Relaxed structures: K3ZrNb2O9

In K3ZrNb2O9, one Nb atom in 6 was replaced by Sb or Ta. All runs used one cell of 45 atoms, in which the atoms and the lattice relaxed.

K3ZrNb2O9 (P-3m1), relaxed in HSE06:
{"group": "P-3m1", "cell": {"a": 5.722, "c": 7.014}, "sites": [["K", "1a", 0, 0, 0], ["K", "2d", "1/3", "2/3", 0.331], ["Nb", "2d", "1/3", "2/3", 0.8315], ["O", "3e", 0, 0.5, 0], ["O", "6i", 0.1716, 0.3431, 0.6742], ["Zr", "1b", 0, 0, 0.5]]}

K3ZrNb2O9 (P-3m1), relaxed in HISS:
{"group": "P-3m1", "cell": {"a": 5.699, "c": 6.986}, "sites": [["K", "1a", 0, 0, 0], ["K", "2d", "1/3", "2/3", 0.6687], ["Nb", "2d", "1/3", "2/3", 0.1683], ["O", "3e", 0, 0.5, 0], ["O", "6i", 0.1717, 0.3434, 0.3255], ["Zr", "1b", 0, 0, 0.5]]}

Sb substituting for Nb in K3ZrNb2O9 (P-3m1), 1 in 6, relaxed in r2SCAN:
{"group": "R3", "cell": {"a": 9.932, "c": 21.086}, "sites": [["K", "3a", 0, 0, 0.2228], ["K", "3a", 0, 0, 0.5558], ["K", "3a", 0, 0, 0.8888], ["K", "9b", 0.0003, 0.6662, 0.9997], ["K", "9b", 0.0007, 0.3334, 0.4436], ["Nb", "3a", 0, 0, 0.3886], ["Nb", "3a", 0, 0, 0.7222], ["Nb", "9b", 0.0016, 0.3339, 0.6101], ["O", "9b", 0.0002, 0.1669, 0.3335], ["O", "9b", 0.0002, 0.8383, 0.4423], ["O", "9b", 0.0003, 0.4957, 0.5584], ["O", "9b", 0.0004, 0.1666, 0.6671], ["O", "9b", 0.0004, 0.4967, 0.2247], ["O", "9b", 0.0006, 0.8382, 0.1091], ["O", "9b", 0.1611, 0.334, 0.2253], ["O", "9b", 0.1624, 0.1617, 0.7758], ["O", "9b", 0.1656, 0.0006, 0.0006], ["Sb", "3a", 0, 0, 0.0547], ["Zr", "9b", 0.0002, 0.6687, 0.1657]]}

Sb substituting for Nb in K3ZrNb2O9 (P-3m1), 1 in 6, relaxed in PBEsol:
{"group": "R3", "cell": {"a": 9.907, "c": 21.034}, "sites": [["K", "3a", 0, 0, 0.222], ["K", "3a", 0, 0, 0.5562], ["K", "3a", 0, 0, 0.8891], ["K", "9b", 0.0002, 0.6659, 0.333], ["K", "9b", 0.0009, 0.3334, 0.777], ["Nb", "3a", 0, 0, 0.0553], ["Nb", "3a", 0, 0, 0.7219], ["Nb", "9b", 0.0012, 0.3338, 0.9436], ["O", "9b", 0.0002, 0.1665, 0.0004], ["O", "9b", 0.0002, 0.4958, 0.8916], ["O", "9b", 0.0005, 0.8384, 0.7755], ["O", "9b", 0.0005, 0.167, 0.6667], ["O", "9b", 0.0008, 0.4969, 0.5579], ["O", "9b", 0.0008, 0.8373, 0.4427], ["O", "9b", 0.1616, 0.3343, 0.5586], ["O", "9b", 0.1626, 0.1615, 0.1092], ["O", "9b", 0.1667, 0.0008, 0.3336], ["Sb", "3a", 0, 0, 0.3881], ["Zr", "9b", 0.0001, 0.6682, 0.4992]]}

Sb substituting for Nb in K3ZrNb2O9 (P-3m1), 1 in 6, relaxed in HSE06:
{"group": "R3", "cell": {"a": 9.905, "c": 21.031}, "sites": [["K", "3a", 0, 0, 0.2226], ["K", "3a", 0, 0, 0.5557], ["K", "3a", 0, 0, 0.8889], ["K", "9b", 0.0001, 0.6671, 0.333], ["K", "9b", 0.0004, 0.3335, 0.4433], ["Nb", "3a", 0, 0, 0.3882], ["Nb", "3a", 0, 0, 0.722], ["Nb", "9b", 0.0027, 0.3347, 0.6096], ["O", "9b", 0, 0.4952, 0.5585], ["O", "9b", 0.0005, 0.8387, 0.4423], ["O", "9b", 0.0006, 0.1666, 0.3337], ["O", "9b", 0.0007, 0.8381, 0.1091], ["O", "9b", 0.0007, 0.4962, 0.2249], ["O", "9b", 0.1611, 0.3341, 0.2256], ["O", "9b", 0.1623, 0.1612, 0.776], ["O", "9b", 0.1661, 0.0007, 0.0005], ["O", "9b", 0.1661, 0.0001, 0.6674], ["Sb", "3a", 0, 0, 0.0546], ["Zr", "9b", 0.0008, 0.6698, 0.1654]]}

Sb substituting for Nb in K3ZrNb2O9 (P-3m1), 1 in 6, relaxed in HISS:
{"group": "R3", "cell": {"a": 9.86, "c": 20.934}, "sites": [["K", "3a", 0, 0, 0.2224], ["K", "3a", 0, 0, 0.5558], ["K", "3a", 0, 0, 0.889], ["K", "9b", 0.0001, 0.3335, 0.4436], ["K", "9b", 0.0004, 0.6667, 0.9998], ["Nb", "3a", 0, 0, 0.3885], ["Nb", "3a", 0, 0, 0.7225], ["Nb", "9b", 0.0034, 0.3351, 0.6101], ["O", "9b", 0, 0.1664, 0.6673], ["O", "9b", 0.0001, 0.4951, 0.5585], ["O", "9b", 0.0005, 0.1667, 0.3335], ["O", "9b", 0.0006, 0.8389, 0.442], ["O", "9b", 0.0006, 0.4961, 0.2249], ["O", "9b", 0.0007, 0.8385, 0.1087], ["O", "9b", 0.161, 0.3341, 0.2255], ["O", "9b", 0.1622, 0.161, 0.7758], ["O", "9b", 0.1656, 0.0006, 0.0005], ["Sb", "3a", 0, 0, 0.0545], ["Zr", "9b", 0.0011, 0.6707, 0.1656]]}

Ta substituting for Nb in K3ZrNb2O9 (P-3m1), 1 in 6, relaxed in r2SCAN:
{"group": "R3", "cell": {"a": 9.94, "c": 21.102}, "sites": [["K", "3a", 0, 0, 0.2224], ["K", "3a", 0, 0, 0.5562], ["K", "3a", 0, 0, 0.8893], ["K", "9b", 0, 0.3337, 0.4436], ["K", "9b", 0.0001, 0.6663, 0.3332], ["Nb", "3a", 0, 0, 0.0557], ["Nb", "3a", 0, 0, 0.7223], ["Nb", "9b", 0, 0.3337, 0.6103], ["O", "9b", 0, 0.8381, 0.4422], ["O", "9b", 0.0001, 0.8381, 0.7755], ["O", "9b", 0.0002, 0.1667, 0.0002], ["O", "9b", 0.0002, 0.4955, 0.8916], ["O", "9b", 0.1619, 0.3334, 0.5582], ["O", "9b", 0.162, 0.1619, 0.1088], ["O", "9b", 0.1623, 0.3334, 0.8915], ["O", "9b", 0.1661, 0.0001, 0.3337], ["O", "9b", 0.1667, 0.4999, 0.3335], ["Ta", "3a", 0, 0, 0.3885], ["Zr", "9b", 0.0007, 0.6667, 0.1662]]}

Ta substituting for Nb in K3ZrNb2O9 (P-3m1), 1 in 6, relaxed in PBEsol:
{"group": "R3", "cell": {"a": 9.912, "c": 21.044}, "sites": [["K", "3a", 0, 0, 0.2228], ["K", "3a", 0, 0, 0.5559], ["K", "3a", 0, 0, 0.889], ["K", "9b", 0, 0.3337, 0.1104], ["K", "9b", 0.0001, 0.6662, 0.9998], ["Nb", "3a", 0, 0, 0.3888], ["Nb", "3a", 0, 0, 0.7221], ["Nb", "9b", 0.0002, 0.3334, 0.6104], ["O", "9b", 0, 0.4957, 0.2248], ["O", "9b", 0.0001, 0.8377, 0.109], ["O", "9b", 0.0001, 0.1667, 0.6669], ["O", "9b", 0.0001, 0.8379, 0.4422], ["O", "9b", 0.0001, 0.4957, 0.5582], ["O", "9b", 0.1623, 0.1621, 0.7756], ["O", "9b", 0.1623, 0.3335, 0.2249], ["O", "9b", 0.1664, 0.0001, 0.0003], ["O", "9b", 0.1667, 0, 0.3335], ["Ta", "3a", 0, 0, 0.0551], ["Zr", "9b", 0, 0.6672, 0.1662]]}

Ta substituting for Nb in K3ZrNb2O9 (P-3m1), 1 in 6, relaxed in HSE06:
{"group": "R3", "cell": {"a": 9.914, "c": 21.049}, "sites": [["K", "3a", 0, 0, 0.2224], ["K", "3a", 0, 0, 0.5561], ["K", "3a", 0, 0, 0.8893], ["K", "9b", 0, 0.3336, 0.4435], ["K", "9b", 0.0001, 0.6663, 0.3332], ["Nb", "3a", 0, 0, 0.0556], ["Nb", "3a", 0, 0, 0.7222], ["Nb", "9b", 0, 0.3337, 0.6099], ["O", "9b", 0.0001, 0.1664, 0.6669], ["O", "9b", 0.0001, 0.4951, 0.5584], ["O", "9b", 0.0001, 0.8379, 0.4424], ["O", "9b", 0.0001, 0.4951, 0.8917], ["O", "9b", 0.0003, 0.8385, 0.7755], ["O", "9b", 0.1618, 0.1615, 0.1089], ["O", "9b", 0.1619, 0.3335, 0.5584], ["O", "9b", 0.1664, 0, 0.0003], ["O", "9b", 0.1664, 0.0001, 0.3337], ["Ta", "3a", 0, 0, 0.3883], ["Zr", "9b", 0.0001, 0.6674, 0.4994]]}

Ta substituting for Nb in K3ZrNb2O9 (P-3m1), 1 in 6, relaxed in HISS:
{"group": "R3", "cell": {"a": 9.873, "c": 20.963}, "sites": [["K", "3a", 0, 0, 0.2224], ["K", "3a", 0, 0, 0.556], ["K", "3a", 0, 0, 0.8893], ["K", "9b", 0, 0.3335, 0.4436], ["K", "9b", 0.0001, 0.6663, 0.3332], ["Nb", "3a", 0, 0, 0.0558], ["Nb", "3a", 0, 0, 0.7224], ["Nb", "9b", 0.0004, 0.3335, 0.9434], ["O", "9b", 0.0001, 0.495, 0.8917], ["O", "9b", 0.0001, 0.838, 0.4422], ["O", "9b", 0.0001, 0.495, 0.5584], ["O", "9b", 0.0001, 0.1666, 0.6668], ["O", "9b", 0.0002, 0.8386, 0.7753], ["O", "9b", 0.1617, 0.1614, 0.1087], ["O", "9b", 0.1618, 0.3336, 0.5584], ["O", "9b", 0.1665, 0, 0.0002], ["O", "9b", 0.1666, 0.0001, 0.3335], ["Ta", "3a", 0, 0, 0.3885], ["Zr", "9b", 0.0001, 0.6674, 0.4996]]}
